Tetragonal BaLu2Ag3 from first principles

BaLu2Ag3 was built from BaY2Ag3 (P4/mmm) by replacing Y by Lu.

How was it computed?
The geometry is from r2SCAN (our DFT code, 500 eV cutoff) under symmetry constraints. Values from the hybrid HSE06 (our DFT code) follow a separate relaxation.

Computing times, on virtual CPUs of a shared AMD EPYC server
Method | k-points | One run
r2SCAN (our DFT code) | 10×10×3 | 47 s on 1 CPU
mBEEF (VASP) | 10×10×3 | not given
r2SCAN+SOC (our DFT code) | 10×10×3 | 54 s on 2 CPUs
HSE06 (our DFT code) | 8×8×3 | 38 s on 6 CPUs
One run is the wall time to compute the 6-atom cell from scratch, at fixed geometry with those k-points, plus any analysis of its bands, orbitals and charges, which differs between methods.

The plasma energy is the unscreened one, from the bands' slopes on the Fermi surface, which was sampled on a fine grid of its own, and not on the k-mesh. It is not the plasmon's energy, which is shifted by transitions between bands. Among metals that have been measured, Drude fits to optical data mostly come within 10% of such values for simple and noble metals. They are up to about 40% lower for transition metals and their compounds, and lower still for strongly correlated ones. The mean over directions is a root mean square, and can be far from the value in any one direction: here the values in the basal plane and along c differ by a factor of up to 1.9. The resistivity is only the part that phonons cause in a perfect, ordered crystal, by the Boltzmann equation with harmonic phonons and no thermal expansion. In tests, half of 74 compounds measured 1.1 to 2 times r2SCAN's value, or 1.2 to 2.1 times PBEsol's, in part from their defects. A quarter measured more, carbides often several times as much, and a few about a third less than was computed. The mean over directions is the inverse of the mean conductivity, and is near a polycrystal's value. HSE06 tends to make a metal's bands too wide and its moments too large, so a GGA is often nearer to measurement.

What does the calculation predict?
Property | r2SCAN | HSE06
Formation energy (eV/atom) | −0.262 | −0.252
Volume per atom (Å³) | 25.26 | 25.97
Resistivity from phonons at 300 K (mean over directions), in μΩ cm | 23.6 | n/a
Drude plasma energy (mean over directions), in eV | 4.56 | n/a

It has no band gap in r2SCAN. It has none in HSE06 either.

What is known of its stability?
At 0 K, r2SCAN finds no imaginary vibration in a supercell of 192 atoms.

Where are the atoms?
The crystal is tetragonal (P4/mmm). Its primitive cell in extended XYZ format, in Å:
6
Lattice="3.6756 0 0 0 3.6756 0 0 0 11.2192" pbc="T T T"
Lu 0 0 3.905
Lu 0 0 7.314
Ag 1.838 1.838 5.61
Ag 1.838 1.838 2.438
Ag 1.838 1.838 8.781
Ba 0 0 0